Relaxed structures: Na6SnWO8

Biaxial strain was applied to Na6SnWO8 in the (001) plane. Positive strain is tensile. Indices refer to the conventional cell of the ordered crystal (P2). The atoms and the rest of the lattice relaxed, so that the only stress is the imposed one.

Na6SnWO8 (P2), -1.2% biaxial strain in the (001) plane, relaxed in PBEsol:
{"group": "P2", "cell": {"a": 5.385, "b": 6.522, "c": 5.799, "beta": 109.31}, "sites": [["Na", "1a", 0, 0.6235, 0], ["Na", "1b", 0, 0.4043, 0.5], ["Na", "1b", 0, 0.8725, 0.5], ["Na", "1c", 0.5, 0.3818, 0], ["Na", "1d", 0.5, 0.1217, 0.5], ["Na", "1d", 0.5, 0.6312, 0.5], ["O", "2e", 0.1982, 0.3266, 0.219], ["O", "2e", 0.2316, 0.1022, 0.8059], ["O", "2e", 0.2415, 0.9099, 0.1976], ["O", "2e", 0.2784, 0.6488, 0.7629], ["Sn", "1c", 0.5, 0.8545, 0], ["W", "1a", 0, 0.1357, 0]]}

Na6SnWO8 (P2), +1.2% biaxial strain in the (001) plane, relaxed in PBEsol:
{"group": "P2", "cell": {"a": 5.516, "b": 6.68, "c": 5.769, "beta": 109.8}, "sites": [["Na", "1a", 0, 0.6236, 0], ["Na", "1b", 0, 0.4074, 0.5], ["Na", "1b", 0, 0.8725, 0.5], ["Na", "1c", 0.5, 0.3817, 0], ["Na", "1d", 0.5, 0.1222, 0.5], ["Na", "1d", 0.5, 0.6425, 0.5], ["O", "2e", 0.1926, 0.3194, 0.22], ["O", "2e", 0.2294, 0.0992, 0.8076], ["O", "2e", 0.2428, 0.9102, 0.1974], ["O", "2e", 0.2811, 0.6523, 0.764], ["Sn", "1c", 0.5, 0.8568, 0], ["W", "1a", 0, 0.1313, 0]]}

Na6SnWO8 (P2), +2.4% biaxial strain in the (001) plane, relaxed in PBEsol:
{"group": "P2", "cell": {"a": 5.582, "b": 6.759, "c": 5.758, "beta": 110.06}, "sites": [["Na", "1a", 0, 0.6241, 0], ["Na", "1b", 0, 0.4088, 0.5], ["Na", "1b", 0, 0.8727, 0.5], ["Na", "1c", 0.5, 0.3818, 0], ["Na", "1d", 0.5, 0.1224, 0.5], ["Na", "1d", 0.5, 0.6498, 0.5], ["O", "2e", 0.1895, 0.3153, 0.2209], ["O", "2e", 0.2287, 0.0975, 0.8088], ["O", "2e", 0.2434, 0.91, 0.1975], ["O", "2e", 0.2824, 0.6541, 0.7644], ["Sn", "1c", 0.5, 0.858, 0], ["W", "1a", 0, 0.1288, 0]]}

Na6SnWO8 (P2), +2.4% biaxial strain in the (001) plane, other dimensions held, relaxed in PBEsol:
{"group": "P2", "cell": {"a": 5.582, "b": 6.759, "c": 5.799, "beta": 109.98}, "sites": [["Na", "1a", 0, 0.6238, 0], ["Na", "1b", 0, 0.409, 0.5], ["Na", "1b", 0, 0.8731, 0.5], ["Na", "1c", 0.5, 0.3819, 0], ["Na", "1d", 0.5, 0.1224, 0.5], ["Na", "1d", 0.5, 0.652, 0.5], ["O", "2e", 0.1884, 0.3147, 0.2201], ["O", "2e", 0.229, 0.0969, 0.8101], ["O", "2e", 0.2434, 0.9099, 0.1966], ["O", "2e", 0.2832, 0.6543, 0.7646], ["Sn", "1c", 0.5, 0.8578, 0], ["W", "1a", 0, 0.1285, 0]]}
